Relaxed structures: Ba2As

Films of Ba2As with (110) faces were cut to different thicknesses. Each has the bulk's composition, and bare surfaces. The in-plane lattice was held at the bulk's, and all atoms relaxed.

Ba2As (Fm-3m), relaxed in r2SCAN:
{"group": "Fm-3m", "cell": {"a": 7.849}, "sites": [["As", "4a", 0, 0, 0], ["Ba", "8c", 0.25, 0.25, 0.25]]}

Ba2As (Fm-3m), relaxed in PBEsol:
{"group": "Fm-3m", "cell": {"a": 7.721}, "sites": [["As", "4a", 0, 0, 0], ["Ba", "8c", 0.25, 0.25, 0.25]]}

The (110) surface of Ba2As (Fm-3m), 8.2 Å film, relaxed in r2SCAN:
9
Lattice="5.5497 0 0 0 7.8485 0 0 0 18.4597" pbc="T T F"
Ba 0 2.069 6.468
As 2.775 3.924 6.535
Ba 0 5.779 6.468
As 0 0 9.23
Ba 2.775 1.998 9.23
Ba 2.775 5.851 9.23
As 2.775 3.924 11.925
Ba 0 2.069 11.992
Ba 0 5.779 11.992

The (110) surface of Ba2As (Fm-3m), 8.2 Å film, relaxed in PBEsol:
9
Lattice="5.4597 0 0 0 7.7212 0 0 0 18.4597" pbc="T T F"
Ba 0 2.038 6.535
As 2.73 3.861 6.549
Ba 0 5.683 6.535
As 0 0 9.23
Ba 2.73 1.981 9.23
Ba 2.73 5.741 9.23
Ba 0 2.038 11.925
As 2.73 3.861 11.911
Ba 0 5.683 11.925

The (110) surface of Ba2As (Fm-3m), 10.9 Å film, relaxed in r2SCAN:
12
Lattice="5.5497 0 0 0 7.8485 0 0 0 21.1896" pbc="T T F"
Ba 0 2.098 6.419
Ba 0 5.75 6.419
As 2.775 3.924 6.598
As 0 0 9
Ba 2.775 2.007 9.315
Ba 2.775 5.842 9.315
Ba 0 1.918 11.875
Ba 0 5.931 11.875
As 2.775 3.924 12.189
As 0 0 14.592
Ba 2.775 1.826 14.771
Ba 2.775 6.022 14.771

The (110) surface of Ba2As (Fm-3m), 10.9 Å film, relaxed in PBEsol:
12
Lattice="5.4597 0 0 0 7.7212 0 0 0 21.1896" pbc="T T F"
Ba 0 2.057 6.484
Ba 0 5.664 6.484
As 2.73 3.861 6.665
As 0 0 9.034
Ba 2.73 1.97 9.349
Ba 2.73 5.751 9.349
Ba 0 1.89 11.841
Ba 0 5.831 11.841
As 2.73 3.861 12.155
As 0 0 14.525
Ba 2.73 1.803 14.706
Ba 2.73 5.918 14.706

The (110) surface of Ba2As (Fm-3m), 13.6 Å film, relaxed in r2SCAN:
15
Lattice="5.5497 0 0 0 7.8485 0 0 0 23.9194" pbc="T T F"
Ba 0 2.083 6.369
Ba 0 5.765 6.369
As 2.775 3.924 6.571
As 0 0 9.007
Ba 2.775 1.968 9.265
Ba 2.775 5.881 9.265
Ba 0 1.912 11.96
As 2.775 3.924 11.96
Ba 0 5.936 11.96
Ba 2.775 1.968 14.654
Ba 2.775 5.881 14.654
As 0 0 14.912
As 2.775 3.924 17.349
Ba 0 2.083 17.551
Ba 0 5.765 17.551

The (110) surface of Ba2As (Fm-3m), 13.6 Å film, relaxed in PBEsol:
15
Lattice="5.4597 0 0 0 7.7212 0 0 0 23.9194" pbc="T T F"
Ba 0 2.042 6.466
Ba 0 5.679 6.466
As 2.73 3.861 6.646
As 0 0 9.078
Ba 2.73 1.933 9.308
Ba 2.73 5.788 9.308
Ba 0 1.88 11.96
As 2.73 3.861 11.96
Ba 0 5.842 11.96
Ba 2.73 1.933 14.611
Ba 2.73 5.788 14.611
As 0 0 14.841
As 2.73 3.861 17.274
Ba 0 2.042 17.453
Ba 0 5.679 17.453

The (110) surface of Ba2As (Fm-3m), 16.4 Å film, relaxed in r2SCAN:
18
Lattice="5.5497 0 0 0 7.8485 0 0 0 26.6493" pbc="T T F"
Ba 0 2.085 6.365
Ba 0 5.764 6.365
As 2.775 3.924 6.55
As 0 0 9
Ba 2.775 1.981 9.245
Ba 2.775 5.867 9.245
Ba 0 1.955 11.916
Ba 0 5.894 11.916
As 2.775 3.924 11.997
As 0 0 14.652
Ba 2.775 1.97 14.734
Ba 2.775 5.879 14.734
Ba 0 1.943 17.405
Ba 0 5.906 17.405
As 2.775 3.924 17.649
As 0 0 20.099
Ba 2.775 1.84 20.285
Ba 2.775 6.009 20.285

The (110) surface of Ba2As (Fm-3m), 16.4 Å film, relaxed in PBEsol:
18
Lattice="5.4597 0 0 0 7.7212 0 0 0 26.6493" pbc="T T F"
Ba 0 2.047 6.49
Ba 0 5.674 6.49
As 2.73 3.861 6.654
As 0 0 9.085
Ba 2.73 1.952 9.323
Ba 2.73 5.769 9.323
Ba 0 1.927 11.919
Ba 0 5.794 11.919
As 2.73 3.861 12.038
As 0 0 14.611
Ba 2.73 1.934 14.73
Ba 2.73 5.787 14.73
Ba 0 1.908 17.327
Ba 0 5.813 17.327
As 2.73 3.861 17.564
As 0 0 19.995
Ba 2.73 1.813 20.159
Ba 2.73 5.908 20.159
